Relaxed structures: Mo2SSe3

Sheets with different numbers of (100) layers were taken from layered Mo2SSe3, stacked as in the bulk. Indices refer to the conventional cell of the ordered crystal (C2/m). On the hexagonal axes of the simpler crystal in which S and Se aren't told apart, (100) is of the type {0001}. Each sheet stands free in vacuum, and its atoms and in-plane lattice relaxed.

Mo2SSe3 (C2/m), relaxed in PBE+D3(BJ) (GPAW):
{"group": "C2/m", "cell": {"a": 25.77, "b": 3.243, "c": 5.613, "beta": 102.13}, "sites": [["Mo", "4i", 0.1269, 0.5, 0.9526], ["Mo", "4i", 0.127, 0, 0.4594], ["S", "4i", 0.1874, 0, 0.8483], ["Se", "4i", 0.0591, 0, 0.7243], ["Se", "4i", 0.0605, 0.5, 0.2248], ["Se", "4i", 0.1938, 0.5, 0.3527]]}

A sheet of Mo2SSe3 (C2/m), 1 layer, relaxed in PBE+D3(BJ) (GPAW):
6
Lattice="3.2472 0 0 0 5.6205 0 0 0 16.3963" pbc="T T F"
Se 0 1.871 6.5
Se 1.624 4.685 6.534
Mo 1.624 0.953 8.21
Mo 0 3.73 8.212
S 0 1.871 9.73
Se 1.624 4.686 9.902

A sheet of Mo2SSe3 (C2/m), 2 layers, relaxed in PBE+D3(BJ) (GPAW):
12
Lattice="3.2448 0 0 0 5.6176 0 0 0 22.6321" pbc="T T F"
Se 0 1.871 6.49
Se 1.622 4.683 6.525
Mo 1.622 0.955 8.2
Mo 0 3.726 8.203
S 0 1.869 9.725
Se 1.622 4.687 9.886
Se 0 3.637 12.746
S 1.622 0.838 12.907
Mo 0 1.752 14.432
Mo 1.622 4.598 14.429
Se 1.622 0.836 16.142
Se 0 3.641 16.107
